Magnetic moments of Sm3Co3Ga (Cmcm)

The starting structure is Materials Project mp-1105102.

Method
VASP relaxed the atoms and the lattice in PBE, with PBE PAW potentials (Co, Ga_d, Sm_3), a 520 eV cutoff, Gaussian smearing of 0.1 eV and 6×3×2 k-points along the computed cell's own vectors. The spins are collinear and spin–orbit coupling is left out, so no moment has an orbital part. An atom's moment is the part within a sphere round it, so the atoms' moments needn't add up to the cell's. In a test, such moments on V to Ni lay typically 0.2 to 0.4 μB from measured ordered moments. In a test, a search of spin orders like the one below ended with antiparallel spins for three in four known antiferromagnets, and with parallel ones for seven in eight ferromagnets.

Computing times, on virtual CPUs of a shared server
Method | k-points | Work | Runs | Total CPU time
PBE (VASP) | 6×3×2 | 1 cell of 28 atoms, relaxed | 9 | 21 h
A total includes any relaxation, mostly from another method's geometry, and further runs for band edges, spin states, other properties or references, whose cells and meshes can differ.

The 4f electrons of Sm are frozen in the core, as in Sm³⁺, so no computed moment includes theirs. By Hund's rules the free ion has 0.71 μB, from spin and orbit together, and a crystal's field can lower that. The PBE formation energy is against the pure elements, each relaxed by the same method, and has no fitted corrections. In a test on known compounds, such values lay typically 0.05 eV per atom from measured enthalpies, and over 0.18 in one case of ten. It doesn't show whether the crystal is stable against other compounds.

Results
Property | Method and value
Net spin moment of the 28-atom cell, without the 4f electrons of Sm | PBE gives 0.00 μB
Formation energy | PBE gives −0.272 eV/atom
Volume | PBE gives 19.82 Å³ per atom

In PBE the state given has antiparallel spins that cancel, and no gap or one of under 0.1 eV. Its spins started with sizes of 2.5 μB on Co. The cell was doubled to hold this order. The crystal was first relaxed from a start with parallel spins, and two other patterns of signs were then tried at that geometry. The lower lay 4 meV per atom of Co below the first state, so it was relaxed in its turn and is the one given. The first had parallel spins, with a net moment of 5.62 μB for this cell. So small a difference leaves the true order open. The relaxation kept the symmetry of the atoms and their starting spins. Any distortions of under 0.02 Å were then averaged out.

Structure
The crystal is orthorhombic (Cmcm). Its 28-atom cell in fractional coordinates:
a, b, c = 4.205, 10.101, 13.064 Å; α, β, γ = 90°, 90°, 90°
Co 0.5 0.4192 0.5954
Co 0.5 0.5808 0.4046
Co 0.5 0.4192 0.9046
Co 0.5 0.5808 0.0954
Co 0.5 0.308 0.75
Co 0.5 0.692 0.25
Co 0 0.9192 0.5954
Co 0 0.0808 0.4046
Co 0 0.9192 0.9046
Co 0 0.0808 0.0954
Co 0 0.808 0.75
Co 0 0.192 0.25
Ga 0.5 0 0.5
Ga 0.5 0 0
Ga 0 0.5 0.5
Ga 0 0.5 0
Sm 0.5 0.7084 0.602
Sm 0.5 0.2916 0.398
Sm 0.5 0.7084 0.898
Sm 0.5 0.2916 0.102
Sm 0.5 0.0004 0.75
Sm 0.5 0.9996 0.25
Sm 0 0.2084 0.602
Sm 0 0.7916 0.398
Sm 0 0.2084 0.898
Sm 0 0.7916 0.102
Sm 0 0.5004 0.75
Sm 0 0.4996 0.25

Spin moments in μB, without the 4f electrons of Sm, in the same order of atoms:
PBE: 0.56 0.56 0.56 0.56 0.79 0.79 −0.56 −0.56 −0.56 −0.56 −0.79 −0.79 0.02 0.02 −0.02 −0.02 0.01 0.01 0.01 0.01 0.02 0.02 −0.01 −0.01 −0.01 −0.01 −0.02 −0.02